Relaxed structures: Al23RhO36

A second Rh atom was put on Al sites at different distances from the first, in Rh-doped Al2O3. All runs used one cell of 60 atoms, in which the atoms and the lattice relaxed.

Al23RhO36 (Cm), relaxed in HSE06:
{"group": "Cm", "cell": {"a": 14.234, "b": 8.761, "c": 11.247, "beta": 126.15}, "sites": [["Al", "2a", 0.0883, 0, 0.9391], ["Al", "2a", 0.0907, 0, 0.4427], ["Al", "2a", 0.1572, 0.5, 0.2487], ["Al", "2a", 0.1579, 0.5, 0.7484], ["Al", "2a", 0.3423, 0, 0.751], ["Al", "2a", 0.4097, 0.5, 0.0579], ["Al", "2a", 0.4102, 0.5, 0.5579], ["Al", "4b", 0.0902, 0.3336, 0.942], ["Al", "4b", 0.0926, 0.3312, 0.4438], ["Al", "4b", 0.1562, 0.1679, 0.2486], ["Al", "4b", 0.1586, 0.1666, 0.7497], ["Al", "4b", 0.3421, 0.3361, 0.2514], ["Al", "4b", 0.3423, 0.3332, 0.7511], ["Al", "4b", 0.4104, 0.1671, 0.0574], ["Al", "4b", 0.4112, 0.1676, 0.5599], ["O", "2a", 0.0049, 0.5, 0.8833], ["O", "2a", 0.014, 0.5, 0.3881], ["O", "2a", 0.1606, 0, 0.8559], ["O", "2a", 0.1608, 0, 0.3561], ["O", "2a", 0.1657, 0, 0.1358], ["O", "2a", 0.1743, 0, 0.6404], ["O", "2a", 0.3265, 0.5, 0.3602], ["O", "2a", 0.3265, 0.5, 0.8603], ["O", "2a", 0.3403, 0.5, 0.1449], ["O", "2a", 0.3405, 0.5, 0.6449], ["O", "2a", 0.4941, 0, 0.1168], ["O", "2a", 0.4943, 0, 0.6135], ["O", "4b", 0.0047, 0.1673, 0.8827], ["O", "4b", 0.0059, 0.1663, 0.3847], ["O", "4b", 0.1587, 0.334, 0.8536], ["O", "4b", 0.1604, 0.3329, 0.3551], ["O", "4b", 0.1723, 0.3347, 0.139], ["O", "4b", 0.1749, 0.3324, 0.641], ["O", "4b", 0.3248, 0.1765, 0.3617], ["O", "4b", 0.3267, 0.1665, 0.8602], ["O", "4b", 0.3379, 0.1775, 0.1397], ["O", "4b", 0.3404, 0.1666, 0.645], ["O", "4b", 0.4947, 0.3336, 0.1158], ["O", "4b", 0.4958, 0.3341, 0.6172], ["Rh", "2a", 0.3398, 0, 0.2545]]}

Al23RhO36 (Cm), relaxed in PBEsol:
{"group": "Cm", "cell": {"a": 14.261, "b": 8.794, "c": 11.287, "beta": 126.26}, "sites": [["Al", "2a", 0.0893, 0, 0.9394], ["Al", "2a", 0.0912, 0, 0.4429], ["Al", "2a", 0.1572, 0.5, 0.249], ["Al", "2a", 0.1581, 0.5, 0.7484], ["Al", "2a", 0.3425, 0, 0.7511], ["Al", "2a", 0.409, 0.5, 0.0576], ["Al", "2a", 0.4098, 0.5, 0.5578], ["Al", "4b", 0.091, 0.3336, 0.9425], ["Al", "4b", 0.0928, 0.3311, 0.4438], ["Al", "4b", 0.1564, 0.1678, 0.2487], ["Al", "4b", 0.1588, 0.1667, 0.7497], ["Al", "4b", 0.3418, 0.336, 0.2514], ["Al", "4b", 0.3425, 0.3332, 0.7512], ["Al", "4b", 0.4097, 0.1669, 0.0573], ["Al", "4b", 0.4108, 0.1675, 0.5597], ["O", "2a", 0.0051, 0.5, 0.8831], ["O", "2a", 0.0136, 0.5, 0.3871], ["O", "2a", 0.1622, 0, 0.8569], ["O", "2a", 0.1623, 0, 0.3573], ["O", "2a", 0.1651, 0, 0.1362], ["O", "2a", 0.1742, 0, 0.6407], ["O", "2a", 0.3267, 0.5, 0.36], ["O", "2a", 0.3269, 0.5, 0.8599], ["O", "2a", 0.3386, 0.5, 0.1436], ["O", "2a", 0.3394, 0.5, 0.6441], ["O", "2a", 0.494, 0, 0.1173], ["O", "2a", 0.4945, 0, 0.6138], ["O", "4b", 0.005, 0.1672, 0.8826], ["O", "4b", 0.0056, 0.1662, 0.3841], ["O", "4b", 0.1601, 0.334, 0.8546], ["O", "4b", 0.1619, 0.3328, 0.3565], ["O", "4b", 0.1719, 0.3348, 0.1396], ["O", "4b", 0.1746, 0.3324, 0.6413], ["O", "4b", 0.325, 0.1768, 0.3612], ["O", "4b", 0.3271, 0.1665, 0.8599], ["O", "4b", 0.3357, 0.1776, 0.1381], ["O", "4b", 0.3393, 0.1666, 0.6441], ["O", "4b", 0.4945, 0.3336, 0.1162], ["O", "4b", 0.4959, 0.334, 0.6174], ["Rh", "2a", 0.3393, 0, 0.2542]]}

Al23RhO36 (Cm), relaxed in r2SCAN:
{"group": "Cm", "cell": {"a": 14.25, "b": 8.769, "c": 11.261, "beta": 126.18}, "sites": [["Al", "2a", 0.0885, 0, 0.9391], ["Al", "2a", 0.0908, 0, 0.4428], ["Al", "2a", 0.1572, 0.5, 0.249], ["Al", "2a", 0.158, 0.5, 0.7485], ["Al", "2a", 0.3423, 0, 0.7508], ["Al", "2a", 0.4096, 0.5, 0.0578], ["Al", "2a", 0.4102, 0.5, 0.5579], ["Al", "4b", 0.0904, 0.3336, 0.9422], ["Al", "4b", 0.0929, 0.3309, 0.4441], ["Al", "4b", 0.1563, 0.1679, 0.2488], ["Al", "4b", 0.1587, 0.1667, 0.75], ["Al", "4b", 0.3419, 0.3362, 0.2513], ["Al", "4b", 0.3424, 0.3332, 0.751], ["Al", "4b", 0.4103, 0.1671, 0.0571], ["Al", "4b", 0.4112, 0.1677, 0.5598], ["O", "2a", 0.0048, 0.5, 0.8831], ["O", "2a", 0.0147, 0.5, 0.3885], ["O", "2a", 0.1611, 0, 0.8565], ["O", "2a", 0.1613, 0, 0.3567], ["O", "2a", 0.1648, 0, 0.1356], ["O", "2a", 0.1743, 0, 0.6404], ["O", "2a", 0.3265, 0.5, 0.3603], ["O", "2a", 0.3266, 0.5, 0.8603], ["O", "2a", 0.3399, 0.5, 0.1445], ["O", "2a", 0.3402, 0.5, 0.6445], ["O", "2a", 0.494, 0, 0.1172], ["O", "2a", 0.4943, 0, 0.6134], ["O", "4b", 0.0047, 0.1673, 0.8825], ["O", "4b", 0.0057, 0.1663, 0.3844], ["O", "4b", 0.159, 0.3341, 0.8539], ["O", "4b", 0.1608, 0.3328, 0.3556], ["O", "4b", 0.172, 0.3348, 0.1391], ["O", "4b", 0.1749, 0.3323, 0.6412], ["O", "4b", 0.3247, 0.1776, 0.3619], ["O", "4b", 0.3269, 0.1665, 0.8601], ["O", "4b", 0.3369, 0.1788, 0.1383], ["O", "4b", 0.3402, 0.1666, 0.6446], ["O", "4b", 0.4948, 0.3337, 0.116], ["O", "4b", 0.496, 0.3341, 0.6174], ["Rh", "2a", 0.3398, 0, 0.2541]]}

Al23RhO36 (Cm), relaxed in r2SCAN+rVV10:
{"group": "Cm", "cell": {"a": 14.221, "b": 8.756, "c": 11.246, "beta": 126.24}, "sites": [["Al", "2a", 0.0887, 0, 0.9393], ["Al", "2a", 0.091, 0, 0.443], ["Al", "2a", 0.1573, 0.5, 0.2492], ["Al", "2a", 0.1581, 0.5, 0.7486], ["Al", "2a", 0.3423, 0, 0.7507], ["Al", "2a", 0.4093, 0.5, 0.0576], ["Al", "2a", 0.41, 0.5, 0.5577], ["Al", "4b", 0.0907, 0.3336, 0.9424], ["Al", "4b", 0.0931, 0.3309, 0.4442], ["Al", "4b", 0.1564, 0.1679, 0.2489], ["Al", "4b", 0.1589, 0.1667, 0.7501], ["Al", "4b", 0.3417, 0.3362, 0.2512], ["Al", "4b", 0.3423, 0.3332, 0.7509], ["Al", "4b", 0.41, 0.1671, 0.057], ["Al", "4b", 0.411, 0.1677, 0.5597], ["O", "2a", 0.0048, 0.5, 0.8829], ["O", "2a", 0.0146, 0.5, 0.3881], ["O", "2a", 0.1619, 0, 0.8572], ["O", "2a", 0.162, 0, 0.3575], ["O", "2a", 0.1645, 0, 0.1357], ["O", "2a", 0.1741, 0, 0.6405], ["O", "2a", 0.3267, 0.5, 0.3601], ["O", "2a", 0.3268, 0.5, 0.8602], ["O", "2a", 0.3391, 0.5, 0.1437], ["O", "2a", 0.3396, 0.5, 0.6439], ["O", "2a", 0.494, 0, 0.1175], ["O", "2a", 0.4944, 0, 0.6135], ["O", "4b", 0.0047, 0.1673, 0.8823], ["O", "4b", 0.0056, 0.1663, 0.3841], ["O", "4b", 0.1597, 0.3341, 0.8546], ["O", "4b", 0.1615, 0.3328, 0.3564], ["O", "4b", 0.1718, 0.3348, 0.1392], ["O", "4b", 0.1747, 0.3323, 0.6413], ["O", "4b", 0.3249, 0.1776, 0.3618], ["O", "4b", 0.3271, 0.1665, 0.86], ["O", "4b", 0.336, 0.1788, 0.1374], ["O", "4b", 0.3396, 0.1666, 0.644], ["O", "4b", 0.4948, 0.3337, 0.1163], ["O", "4b", 0.4961, 0.3341, 0.6177], ["Rh", "2a", 0.3396, 0, 0.2538]]}

Al11RhO18 (Cm), close pair, relaxed in HSE06:
{"group": "Cm", "cell": {"a": 14.291, "b": 8.802, "c": 11.276, "beta": 126.23}, "sites": [["Al", "2a", 0.0086, 0, 0.2518], ["Al", "2a", 0.0094, 0, 0.7515], ["Al", "2a", 0.0779, 0.5, 0.057], ["Al", "2a", 0.0791, 0.5, 0.5622], ["Al", "2a", 0.2571, 0.5, 0.9418], ["Al", "2a", 0.2608, 0.5, 0.4447], ["Al", "2a", 0.3217, 0, 0.249], ["Al", "2a", 0.326, 0, 0.7503], ["Al", "4b", 0.0094, 0.3334, 0.7514], ["Al", "4b", 0.0774, 0.1661, 0.0574], ["Al", "4b", 0.0785, 0.1656, 0.5606], ["Al", "4b", 0.2553, 0.167, 0.939], ["Al", "4b", 0.2594, 0.1647, 0.444], ["Al", "4b", 0.3224, 0.3347, 0.2487], ["Al", "4b", 0.3252, 0.3334, 0.7488], ["O", "2a", 0.002, 0.5, 0.1345], ["O", "2a", 0.0079, 0.5, 0.6461], ["O", "2a", 0.1615, 0, 0.115], ["O", "2a", 0.1634, 0, 0.6184], ["O", "2a", 0.1716, 0, 0.8821], ["O", "2a", 0.1732, 0, 0.3856], ["O", "2a", 0.3239, 0.5, 0.8515], ["O", "2a", 0.3264, 0.5, 0.3542], ["O", "2a", 0.3381, 0.5, 0.1384], ["O", "2a", 0.3426, 0.5, 0.6418], ["O", "2a", 0.4889, 0, 0.364], ["O", "2a", 0.4937, 0, 0.8603], ["O", "4b", 0.0052, 0.1559, 0.1396], ["O", "4b", 0.0081, 0.1667, 0.646], ["O", "4b", 0.1605, 0.333, 0.1161], ["O", "4b", 0.1617, 0.3327, 0.6144], ["O", "4b", 0.1717, 0.3339, 0.8825], ["O", "4b", 0.1807, 0.3328, 0.3884], ["O", "4b", 0.3259, 0.1674, 0.8539], ["O", "4b", 0.327, 0.1664, 0.3552], ["O", "4b", 0.3321, 0.1684, 0.1354], ["O", "4b", 0.3422, 0.1658, 0.6414], ["O", "4b", 0.4912, 0.3434, 0.3628], ["O", "4b", 0.4935, 0.3333, 0.8602], ["Rh", "4b", 0.006, 0.3299, 0.2542]]}

Al11RhO18 (Cm), close pair, relaxed in PBEsol:
{"group": "Cm", "cell": {"a": 14.312, "b": 8.835, "c": 11.313, "beta": 126.34}, "sites": [["Al", "2a", 0.0069, 0, 0.2497], ["Al", "2a", 0.0115, 0, 0.751], ["Al", "2a", 0.0727, 0.5, 0.5555], ["Al", "2a", 0.0751, 0.5, 0.0574], ["Al", "2a", 0.2543, 0.5, 0.4379], ["Al", "2a", 0.2564, 0.5, 0.9426], ["Al", "2a", 0.3236, 0, 0.2485], ["Al", "2a", 0.3252, 0, 0.7481], ["Al", "4b", 0.0078, 0.3334, 0.2512], ["Al", "4b", 0.0108, 0.3347, 0.7509], ["Al", "4b", 0.0738, 0.1645, 0.5561], ["Al", "4b", 0.0768, 0.1669, 0.0605], ["Al", "4b", 0.255, 0.1658, 0.4395], ["Al", "4b", 0.2568, 0.1663, 0.9428], ["Al", "4b", 0.3235, 0.3334, 0.2484], ["O", "2a", 0.0054, 0.5, 0.6442], ["O", "2a", 0.008, 0.5, 0.1477], ["O", "2a", 0.1607, 0, 0.6152], ["O", "2a", 0.1612, 0, 0.1179], ["O", "2a", 0.1695, 0, 0.3813], ["O", "2a", 0.1722, 0, 0.8846], ["O", "2a", 0.3261, 0.5, 0.3546], ["O", "2a", 0.335, 0.5, 0.8676], ["O", "2a", 0.339, 0.5, 0.1397], ["O", "2a", 0.3443, 0.5, 0.637], ["O", "2a", 0.491, 0, 0.3581], ["O", "2a", 0.4959, 0, 0.8609], ["O", "4b", 0.0021, 0.1684, 0.864], ["O", "4b", 0.0047, 0.1662, 0.6433], ["O", "4b", 0.0056, 0.1674, 0.1451], ["O", "4b", 0.1531, 0.3326, 0.6128], ["O", "4b", 0.1612, 0.3338, 0.1174], ["O", "4b", 0.1712, 0.3327, 0.3854], ["O", "4b", 0.1732, 0.3331, 0.8831], ["O", "4b", 0.326, 0.1667, 0.3547], ["O", "4b", 0.3309, 0.1555, 0.8626], ["O", "4b", 0.3393, 0.1667, 0.1402], ["O", "4b", 0.342, 0.1561, 0.6375], ["O", "4b", 0.4912, 0.3343, 0.3584], ["Rh", "4b", 0.328, 0.3297, 0.7463]]}

Al11RhO18 (Cm), close pair, relaxed in r2SCAN:
{"group": "Cm", "cell": {"a": 14.311, "b": 8.811, "c": 11.293, "beta": 126.26}, "sites": [["Al", "2a", 0.0071, 0, 0.2494], ["Al", "2a", 0.0117, 0, 0.7508], ["Al", "2a", 0.072, 0.5, 0.5548], ["Al", "2a", 0.0759, 0.5, 0.0579], ["Al", "2a", 0.254, 0.5, 0.4376], ["Al", "2a", 0.2555, 0.5, 0.9433], ["Al", "2a", 0.3238, 0, 0.2486], ["Al", "2a", 0.325, 0, 0.7481], ["Al", "4b", 0.0079, 0.3334, 0.251], ["Al", "4b", 0.0109, 0.3347, 0.7509], ["Al", "4b", 0.0738, 0.1644, 0.5558], ["Al", "4b", 0.0778, 0.167, 0.0609], ["Al", "4b", 0.2548, 0.1656, 0.4394], ["Al", "4b", 0.2561, 0.1661, 0.9429], ["Al", "4b", 0.3238, 0.3335, 0.2487], ["O", "2a", 0.0066, 0.5, 0.6453], ["O", "2a", 0.0091, 0.5, 0.1483], ["O", "2a", 0.1605, 0, 0.6147], ["O", "2a", 0.1616, 0, 0.1181], ["O", "2a", 0.1696, 0, 0.3812], ["O", "2a", 0.1719, 0, 0.8848], ["O", "2a", 0.3254, 0.5, 0.354], ["O", "2a", 0.3335, 0.5, 0.8684], ["O", "2a", 0.3393, 0.5, 0.1398], ["O", "2a", 0.345, 0.5, 0.6356], ["O", "2a", 0.4906, 0, 0.358], ["O", "2a", 0.4956, 0, 0.8616], ["O", "4b", 0.0023, 0.1685, 0.8648], ["O", "4b", 0.006, 0.1663, 0.6442], ["O", "4b", 0.0069, 0.1675, 0.1457], ["O", "4b", 0.152, 0.3328, 0.6113], ["O", "4b", 0.1616, 0.3339, 0.1176], ["O", "4b", 0.1714, 0.3326, 0.3855], ["O", "4b", 0.1729, 0.3331, 0.8834], ["O", "4b", 0.3253, 0.1667, 0.3543], ["O", "4b", 0.3291, 0.1547, 0.862], ["O", "4b", 0.3396, 0.1668, 0.1398], ["O", "4b", 0.3423, 0.1556, 0.6369], ["O", "4b", 0.491, 0.3343, 0.3585], ["Rh", "4b", 0.3275, 0.3298, 0.7463]]}

Al11RhO18 (Cm), close pair, relaxed in r2SCAN+rVV10:
{"group": "Cm", "cell": {"a": 14.28, "b": 8.798, "c": 11.278, "beta": 126.31}, "sites": [["Al", "2a", 0.0081, 0, 0.2517], ["Al", "2a", 0.0095, 0, 0.7513], ["Al", "2a", 0.0775, 0.5, 0.0567], ["Al", "2a", 0.0792, 0.5, 0.5623], ["Al", "2a", 0.2578, 0.5, 0.9423], ["Al", "2a", 0.2615, 0.5, 0.4454], ["Al", "2a", 0.3218, 0, 0.2493], ["Al", "2a", 0.3264, 0, 0.7508], ["Al", "4b", 0.0095, 0.3334, 0.7512], ["Al", "4b", 0.077, 0.1661, 0.057], ["Al", "4b", 0.0784, 0.1656, 0.5605], ["Al", "4b", 0.2559, 0.167, 0.9393], ["Al", "4b", 0.2598, 0.1644, 0.4444], ["Al", "4b", 0.3225, 0.3347, 0.2493], ["Al", "4b", 0.3256, 0.3334, 0.7491], ["O", "2a", 0.0073, 0.5, 0.6453], ["O", "2a", 0.1615, 0, 0.1155], ["O", "2a", 0.1639, 0, 0.619], ["O", "2a", 0.1717, 0, 0.8817], ["O", "2a", 0.1727, 0, 0.3849], ["O", "2a", 0.3248, 0.5, 0.8523], ["O", "2a", 0.3276, 0.5, 0.3556], ["O", "2a", 0.3375, 0.5, 0.1387], ["O", "2a", 0.3426, 0.5, 0.6422], ["O", "2a", 0.4886, 0, 0.3643], ["O", "2a", 0.4942, 0, 0.8602], ["O", "2a", 0.4987, 0, 0.1305], ["O", "4b", 0.0032, 0.1547, 0.1371], ["O", "4b", 0.0073, 0.1667, 0.645], ["O", "4b", 0.1604, 0.3331, 0.117], ["O", "4b", 0.1621, 0.3326, 0.6147], ["O", "4b", 0.1717, 0.3339, 0.8823], ["O", "4b", 0.1813, 0.3328, 0.3883], ["O", "4b", 0.3271, 0.1675, 0.855], ["O", "4b", 0.3281, 0.1663, 0.3566], ["O", "4b", 0.3307, 0.1685, 0.1353], ["O", "4b", 0.3422, 0.1656, 0.6416], ["O", "4b", 0.4913, 0.3444, 0.363], ["O", "4b", 0.494, 0.3332, 0.86], ["Rh", "4b", 0.0056, 0.3298, 0.2534]]}

Al11RhO18 (P1), middle pair, relaxed in HSE06 (doubtful: the cells may differ in a second way, such as a distortion that only some of them made, so their differences needn't come from the stated change):
60
Lattice="4.3943 -4.3812 5.5246 -4.3891 -4.3647 -5.5157 7.1702 4.3741 -5.6912" pbc="T T T"
Al 3.498 0.039 -9.482
O 3.893 0.013 -7.732
Al 0.795 -2.91 -7.26
O 1.69 -1.442 -6.929
Al 3.513 -1.45 -6.586
O -0.52 -2.863 -6.027
O 5.313 -1.449 -5.956
O 5.32 1.426 -5.912
O -2.647 -4.368 -5.32
O 3.331 -2.891 -5.212
O 3.311 -0.006 -5.216
Al -0.69 -1.437 -4.771
Rh -0.786 -4.357 -4.667
Al 5.229 -2.876 -4.576
Al 5.234 -0.03 -4.578
Al 5.164 2.913 -4.568
O 1.162 -4.355 -4.197
O 7.039 -2.845 -4.204
O 1.067 -1.463 -4.24
O 7.047 -0.05 -4.221
O 6.995 2.908 -4.234
Al 2.064 -2.896 -3.952
Al 2.029 -0.008 -3.967
Al 7.933 1.433 -3.97
Rh 8.456 -1.449 -3.866
O 4.863 1.431 -3.451
O -1.193 -5.927 -3.43
O 4.865 -4.345 -3.441
O -1.345 -2.736 -3.445
O 4.801 -1.452 -3.444
O 2.424 -5.841 -2.305
O 2.387 -2.895 -2.232
O 2.374 -0.017 -2.248
O 8.264 1.447 -2.202
O 8.244 -1.455 -1.946
Al -0.755 -5.836 -1.692
Al 5.168 -4.364 -1.724
Al -0.816 -2.905 -1.686
Al 5.182 -1.458 -1.739
O 0.161 -7.319 -1.523
O 0.16 -4.348 -1.547
O 0.15 -1.461 -1.484
O 6.073 -2.916 -1.373
O 6.063 0.002 -1.364
Al 1.992 -7.28 -1.181
Al 2 -4.374 -1.174
Al 1.972 -1.466 -1.103
Al 7.879 -2.941 -0.978
Al 7.873 0.025 -0.977
O 3.887 -4.351 -0.454
O 3.855 -1.506 -0.473
O 9.713 0.025 -0.388
O 1.91 -5.825 -0.02
O 1.85 -2.922 0.238
O 7.724 -1.482 0.388
Al 3.631 -2.922 0.861
O 5.432 -2.956 1.292
Al 6.393 -1.49 1.54
O 3.066 -4.478 2.052
Al 3.575 -4.396 3.828

Al11RhO18 (P1), middle pair, relaxed in PBEsol (doubtful: the cells may differ in a second way, such as a distortion that only some of them made, so their differences needn't come from the stated change):
60
Lattice="4.3015 -4.3696 5.6113 -4.2944 -4.3579 -5.6076 7.0507 4.3597 -5.8079" pbc="T T T"
Al 3.617 0.026 -9.611
O 4.079 0.023 -7.809
Al 0.804 -2.913 -7.402
O 1.734 -1.448 -7.079
Al 3.507 -1.452 -6.606
Al 3.491 1.453 -6.552
O -0.507 -2.863 -6.158
O 5.286 -1.448 -5.963
O 5.295 1.427 -5.913
O -2.666 -4.352 -5.506
O 3.279 -2.89 -5.304
O 3.259 -0.005 -5.316
Rh -0.813 -4.356 -4.814
Al 5.187 -2.884 -4.624
Al 5.202 -0.02 -4.625
Al 5.16 2.905 -4.609
O 1.127 -4.355 -4.311
O 1.04 -1.456 -4.349
O 6.961 -2.883 -4.172
O 6.979 -0.001 -4.18
O 6.971 2.895 -4.181
Al 2.02 -2.892 -4.023
Rh 8.348 -1.45 -3.96
Al 1.996 -0.005 -4.035
Al 7.986 1.441 -3.999
O -1.35 -5.939 -3.594
O -1.343 -2.751 -3.59
O 4.748 -4.349 -3.489
O 4.701 -1.449 -3.502
O 4.74 1.435 -3.497
O 2.359 -5.83 -2.348
O 2.327 -2.896 -2.3
O 2.315 -0.015 -2.31
O 8.352 1.43 -2.169
O 8.38 -1.448 -1.978
Al -0.927 -5.832 -1.791
Al 5.09 -4.358 -1.778
Al 5.088 -1.455 -1.798
O 0.051 -7.301 -1.65
O 0.053 -4.358 -1.673
Al -0.958 -2.91 -1.747
O 0.049 -1.461 -1.594
O 6.028 -2.903 -1.447
O 6.018 -0.009 -1.434
Al 1.861 -7.272 -1.243
Al 1.867 -4.363 -1.234
Al 1.853 -1.468 -1.183
Al 7.784 0.004 -0.93
O 3.816 -4.352 -0.503
O 3.772 -1.507 -0.531
O 9.594 0.014 -0.294
O 1.778 -5.817 -0.058
O 1.76 -2.932 0.135
O 7.581 -1.475 0.355
Al 3.603 -5.809 0.696
Al 3.547 -2.92 0.767
O 5.312 -2.935 1.274
Al 6.28 -1.481 1.567
O 2.939 -4.43 1.994
Al 3.325 -4.389 3.854

Al11RhO18 (P1), middle pair, relaxed in r2SCAN (doubtful: the cells may differ in a second way, such as a distortion that only some of them made, so their differences needn't come from the stated change):
60
Lattice="4.4096 -4.3867 5.5309 -4.4037 -4.3697 -5.5221 7.1863 4.3786 -5.6913" pbc="T T T"
Al 3.496 0.039 -9.491
O 3.89 0.014 -7.74
Al 0.792 -2.913 -7.267
O 1.69 -1.444 -6.936
Al 3.516 -1.452 -6.598
O -0.523 -2.859 -6.034
O 5.32 -1.452 -5.963
O 5.328 1.427 -5.919
O -2.66 -4.372 -5.325
O 3.336 -2.894 -5.217
O 3.316 -0.007 -5.219
Al -0.692 -1.437 -4.769
Rh -0.788 -4.362 -4.66
Al 5.23 -2.88 -4.58
Al 5.233 -0.03 -4.582
Al 5.171 2.916 -4.571
O 1.173 -4.362 -4.197
O 7.04 -2.854 -4.212
O 1.069 -1.465 -4.242
O 7.046 -0.045 -4.231
O 7.005 2.912 -4.24
Al 2.07 -2.898 -3.954
Al 2.033 -0.009 -3.968
Al 7.944 1.433 -3.975
Rh 8.47 -1.452 -3.865
O 4.869 1.433 -3.452
O -1.196 -5.945 -3.418
O 4.871 -4.351 -3.442
O -1.339 -2.728 -3.437
O 4.807 -1.455 -3.444
O 2.439 -5.849 -2.307
O 2.397 -2.898 -2.232
O 2.385 -0.018 -2.248
O 8.271 1.446 -2.205
O 8.251 -1.458 -1.939
Al -0.745 -5.844 -1.684
Al 5.179 -4.37 -1.723
Al -0.807 -2.909 -1.68
Al 5.195 -1.461 -1.738
O 0.174 -7.327 -1.515
O 0.17 -4.353 -1.544
O 0.16 -1.463 -1.478
O 6.088 -2.922 -1.373
O 6.075 0.001 -1.361
Al 2.007 -7.29 -1.179
Al 2.013 -4.378 -1.174
Al 1.985 -1.468 -1.1
Al 7.895 -2.948 -0.978
Al 7.888 0.027 -0.978
O 3.899 -4.356 -0.451
O 3.865 -1.518 -0.473
O 9.736 0.024 -0.39
O 1.921 -5.832 -0.023
O 1.857 -2.927 0.243
O 7.746 -1.486 0.392
Al 3.644 -2.929 0.871
O 5.45 -2.961 1.298
Al 6.415 -1.495 1.544
O 3.095 -4.478 2.06
Al 3.601 -4.401 3.838

Al11RhO18 (P1), middle pair, relaxed in r2SCAN+rVV10 (doubtful: the cells may differ in a second way, such as a distortion that only some of them made, so their differences needn't come from the stated change):
60
Lattice="4.3864 -4.3788 5.5279 -4.3802 -4.3623 -5.5198 7.1552 4.3704 -5.694" pbc="T T T"
Al 3.498 0.04 -9.486
O 3.9 0.016 -7.736
Al 0.789 -2.91 -7.268
O 1.689 -1.442 -6.94
Al 3.507 -1.451 -6.593
O -0.518 -2.854 -6.031
O 5.304 -1.45 -5.955
O 5.313 1.424 -5.908
O -2.654 -4.362 -5.333
O 3.322 -2.889 -5.221
O 3.302 -0.008 -5.224
Al -0.688 -1.435 -4.773
Rh -0.787 -4.354 -4.662
Al 5.209 -2.876 -4.579
Al 5.213 -0.03 -4.581
Al 5.154 2.911 -4.57
O 1.169 -4.355 -4.197
O 7.01 -2.85 -4.203
O 1.066 -1.462 -4.242
O 7.017 -0.044 -4.222
O 6.981 2.906 -4.228
Al 2.066 -2.893 -3.952
Al 2.03 -0.009 -3.966
Al 7.923 1.43 -3.972
Rh 8.437 -1.449 -3.869
O 4.836 1.43 -3.453
O -1.21 -5.937 -3.426
O 4.839 -4.344 -3.444
O -1.338 -2.725 -3.444
O 4.774 -1.452 -3.446
O 2.438 -5.838 -2.307
O 2.395 -2.893 -2.233
O 2.383 -0.018 -2.248
O 8.256 1.44 -2.202
O 8.246 -1.455 -1.94
Al -0.755 -5.834 -1.691
Al 5.152 -4.362 -1.728
Al -0.817 -2.904 -1.684
Al 5.165 -1.459 -1.743
O 0.163 -4.346 -1.557
O 0.166 -7.315 -1.528
O 0.153 -1.46 -1.486
O 6.064 -2.916 -1.381
O 6.051 -0.001 -1.368
Al 1.993 -7.278 -1.183
Al 1.998 -4.37 -1.177
Al 1.971 -1.466 -1.104
Al 7.864 -2.941 -0.978
Al 7.856 0.024 -0.975
O 3.881 -4.349 -0.451
O 3.847 -1.516 -0.472
O 9.698 0.024 -0.381
O 1.9 -5.822 -0.03
O 1.841 -2.925 0.232
O 7.708 -1.483 0.382
Al 3.624 -2.925 0.863
O 5.423 -2.955 1.296
Al 6.387 -1.492 1.543
O 3.07 -4.468 2.05
Al 3.566 -4.393 3.831

Al11RhO18 (P-1), far pair, relaxed in HSE06:
{"group": "P-1", "cell": {"a": 8.394, "b": 8.394, "c": 10.111, "alpha": 100.7, "beta": 105.67, "gamma": 116.79}, "sites": [["Al", "2i", 0.0185, 0.257, 0.9416], ["Al", "2i", 0.0796, 0.5116, 0.2523], ["Al", "2i", 0.0933, 0.157, 0.2482], ["Al", "2i", 0.1484, 0.4076, 0.5585], ["Al", "2i", 0.1856, 0.9238, 0.4407], ["Al", "2i", 0.2422, 0.1786, 0.7517], ["Al", "2i", 0.3144, 0.0786, 0.0606], ["Al", "2i", 0.352, 0.5888, 0.9421], ["Al", "2i", 0.4066, 0.8387, 0.2508], ["Al", "2i", 0.4247, 0.4904, 0.2482], ["Al", "2i", 0.4841, 0.7434, 0.5568], ["O", "2i", 0.0287, 0.9935, 0.3556], ["O", "2i", 0.0457, 0.3322, 0.3605], ["O", "2i", 0.0481, 0.674, 0.3878], ["O", "2i", 0.1208, 0.994, 0.1168], ["O", "2i", 0.1345, 0.3403, 0.1387], ["O", "2i", 0.1378, 0.6746, 0.1471], ["O", "2i", 0.1862, 0.6486, 0.8576], ["O", "2i", 0.1963, 0.0012, 0.8639], ["O", "2i", 0.2116, 0.3382, 0.8836], ["O", "2i", 0.2935, 0.6542, 0.6132], ["O", "2i", 0.3049, 0.3398, 0.6456], ["O", "2i", 0.306, 0.0192, 0.6391], ["O", "2i", 0.361, 0.3258, 0.3544], ["O", "2i", 0.3681, 0.6593, 0.3592], ["O", "2i", 0.3791, 0.0056, 0.384], ["O", "2i", 0.4571, 0.3282, 0.1175], ["O", "2i", 0.4574, 0.9936, 0.1397], ["O", "2i", 0.4655, 0.6708, 0.1388], ["Rh", "2i", 0.2521, 0.8276, 0.746]]}
